Relaxed structures: Mg3Cd2HgTe6

In Mg3Cd2HgTe6, one Mg atom in 9 (site 1 of 3) was replaced by Zn or In. All runs used one cell of 36 atoms, in which the atoms and the lattice relaxed.

Zn substituting for Mg (site 1 of 3) in Mg3Cd2HgTe6 (Cm), 1 in 9, relaxed in r2SCAN:
36
Lattice="-2.9406 0 10.5284 8.4998 -6.8939 0.0028 8.4998 6.8939 0.0028" pbc="T T T"
Mg 13.084 -2.298 0.579
Mg 4.522 -0.02 0.582
Mg 13.022 2.318 0.585
Mg 9.132 -4.618 1.179
Mg 9.132 0.022 1.179
Zn 9.113 4.596 1.18
Te 2 -0.097 1.831
Te 10.5 2.395 1.834
Te 10.579 -2.298 1.853
Te 6.625 -4.596 2.436
Te 6.625 0 2.436
Te 6.728 4.596 2.4
Cd 6.412 -2.298 4.079
Cd 14.926 -0.013 4.068
Cd 6.426 2.311 4.065
Cd 2.475 -0.012 4.637
Cd 10.975 2.31 4.639
Cd 10.994 -2.298 4.659
Te 3.934 -2.298 5.442
Te 12.44 0.005 5.44
Te 3.94 2.293 5.437
Te 8.492 -2.298 5.993
Te -0.017 -0.013 6.001
Te 8.483 2.311 6.004
Hg 8.249 -4.599 7.631
Hg 8.249 0.003 7.631
Hg 8.21 4.596 7.678
Mg 4.33 -2.298 8.201
Mg 12.83 -0.004 8.221
Mg 4.33 2.302 8.218
Te 5.729 -4.596 8.952
Te 5.729 0 8.952
Te 5.729 4.596 9.063
Te 1.869 -2.298 9.534
Te 1.859 2.287 9.549
Te 10.359 0.011 9.552

Zn substituting for Mg (site 1 of 3) in Mg3Cd2HgTe6 (Cm), 1 in 9, relaxed in PBEsol:
36
Lattice="-2.9125 0 10.4431 8.4339 -6.8463 0.0071 8.4339 6.8463 0.0071" pbc="T T T"
Mg 12.991 -2.282 0.583
Mg 4.486 -0.021 0.585
Mg 12.92 2.303 0.592
Mg 9.068 -4.589 1.18
Mg 9.068 0.025 1.18
Zn 9.042 4.564 1.186
Te 1.979 -0.107 1.833
Te 10.413 2.389 1.84
Te 10.501 -2.282 1.855
Te 6.575 -4.565 2.435
Te 6.575 0.001 2.435
Te 6.683 4.564 2.4
Cd 14.81 -0.013 4.044
Cd 6.377 2.295 4.037
Cd 6.363 -2.282 4.051
Cd 10.906 -2.282 4.631
Cd 2.452 -0.013 4.607
Cd 10.886 2.295 4.614
Te 3.9 -2.282 5.384
Te 12.338 0.006 5.384
Te 3.904 2.276 5.377
Te 8.426 -2.282 5.947
Te -0.02 -0.015 5.954
Te 8.414 2.297 5.961
Hg 8.194 -4.566 7.565
Hg 8.194 0.002 7.565
Hg 8.152 4.564 7.616
Mg 4.307 -2.282 8.128
Mg 4.307 2.29 8.145
Mg 12.74 -0.008 8.152
Te 5.703 -4.565 8.878
Te 5.703 0.001 8.878
Te 5.702 4.564 9.005
Te 1.854 -2.282 9.448
Te 10.277 0.013 9.47
Te 1.843 2.269 9.463

In substituting for Mg (site 1 of 3) in Mg3Cd2HgTe6 (Cm), 1 in 9, relaxed in r2SCAN:
36
Lattice="-2.943 0 10.6009 8.5424 -6.958 0.0128 8.5424 6.958 0.0128" pbc="T T T"
Mg 13.105 -2.319 0.577
Mg 4.618 0.017 0.572
Mg 13.16 2.302 0.585
Mg 9.165 -4.599 1.19
Mg 9.165 -0.04 1.19
In 9.201 4.639 1.169
Te 10.627 -2.319 1.896
Te 2.137 0.108 1.908
Te 10.679 2.212 1.92
Te 6.673 -4.633 2.478
Te 6.673 -0.006 2.478
Te 6.587 4.639 2.517
Cd 6.438 -2.319 4.124
Cd 14.983 0.027 4.144
Cd 6.441 2.292 4.132
Cd 11.034 -2.319 4.716
Cd 2.508 0.013 4.734
Cd 11.05 2.307 4.746
Te 3.941 -2.319 5.491
Te 12.492 -0.01 5.505
Te 3.95 2.329 5.492
Te -0.015 0.015 6.035
Te 8.528 2.304 6.048
Te 8.522 -2.319 6.05
Hg 8.354 4.639 7.647
Hg 8.289 -4.628 7.698
Hg 8.289 -0.01 7.698
Mg 4.342 -2.319 8.274
Mg 12.88 0.024 8.272
Mg 4.338 2.296 8.259
Te 5.751 4.639 8.892
Te 5.748 -4.634 9.028
Te 5.748 -0.005 9.028
Te 1.867 -2.319 9.627
Te 10.423 -0.007 9.62
Te 1.881 2.326 9.607

In substituting for Mg (site 1 of 3) in Mg3Cd2HgTe6 (Cm), 1 in 9, relaxed in PBEsol:
36
Lattice="-2.9063 0 10.5254 8.4686 -6.9078 0.0218 8.4686 6.9078 0.0218" pbc="T T T"
Mg 13.008 -2.303 0.592
Mg 4.58 0.012 0.579
Mg 13.048 2.29 0.601
In 9.127 4.605 1.145
Mg 9.094 -4.57 1.2
Mg 9.094 -0.035 1.2
Te 10.546 -2.303 1.913
Te 2.114 0.086 1.919
Te 10.582 2.216 1.94
Te 6.616 -4.597 2.488
Te 6.616 -0.008 2.488
Te 6.555 4.605 2.519
Cd 6.387 -2.303 4.111
Cd 14.868 0.024 4.132
Cd 6.4 2.278 4.11
Cd 10.937 -2.303 4.703
Cd 2.49 0.011 4.713
Cd 10.958 2.291 4.735
Te 3.908 -2.303 5.448
Te 3.919 2.315 5.435
Te 12.388 -0.013 5.456
Te 8.449 -2.303 6.023
Te -0.011 0.015 5.998
Te 8.457 2.287 6.02
Hg 8.226 -4.596 7.648
Hg 8.226 -0.009 7.648
Hg 8.283 4.605 7.598
Mg 4.315 -2.303 8.217
Mg 12.773 0.032 8.212
Mg 4.304 2.271 8.19
Te 5.708 4.605 8.816
Te 5.72 -4.601 8.972
Te 5.72 -0.005 8.972
Te 1.846 -2.303 9.549
Te 1.86 2.306 9.534
Te 10.329 -0.004 9.556
